Ni4GaGeAl2 (P4/mmm)

Ni4GaGeAl2 was derived from Ni2GaAl (P4/mmm; itself made from NiAl by substitution) by making a 1 + 1 superlattice of Ga and Ge (001) planes.

We optimised the atoms and lattice with plane-wave PBE in VASP, keeping the symmetry. For comparison we relaxed it with the machine-learned potential MACE-MPA-0.

Computing times, on virtual CPUs of a shared server
Method | k-points | One run
PBE (VASP) | 10×10×7 | not given
r2SCAN (GPAW) | 10×10×7 | 3.9 min on 8 CPUs
MACE-MPA-0 | n/a | under 1 s on 1 CPU
One run is the wall time to compute the 8-atom cell from scratch, at fixed geometry with those k-points, plus any analysis of its bands, orbitals and charges, which differs between methods.

The density of states is a broadened average over interpolated bands, and can be 20% or more from the value at the Fermi level itself. The properties listed below are for a state with no moment on Ni.

Formation energy (eV/atom): PBE gives −0.448, MACE-MPA-0 gives −0.440
Volume per atom (Å³): PBE gives 12.30, MACE-MPA-0 gives 12.26
Bulk modulus (GPa): MACE-MPA-0 gives 159
Density of states within 0.4 eV of E_F (states/eV per atom): PBE gives 0.39

It has no band gap in PBE.

At 0 K, MACE-MPA-0 finds no imaginary vibration in a supercell of 64 atoms.

The crystal is tetragonal (P4/mmm). Its primitive cell in JSON:
{"lattice_angstrom": [[4.0799, 0.0, 0.0], [0.0, 4.0799, 0.0], [0.0, 0.0, 5.9113]], "species": ["Al", "Al", "Ni", "Ni", "Ni", "Ni", "Ge", "Ga"], "fractional": [[0.0, 0.0, 0.25], [0.0, 0.0, 0.75], [0.0, 0.5, 0.0047], [0.0, 0.5, 0.4953], [0.5, 0.0, 0.0047], [0.5, 0.0, 0.4953], [0.5, 0.5, 0.25], [0.5, 0.5, 0.75]]}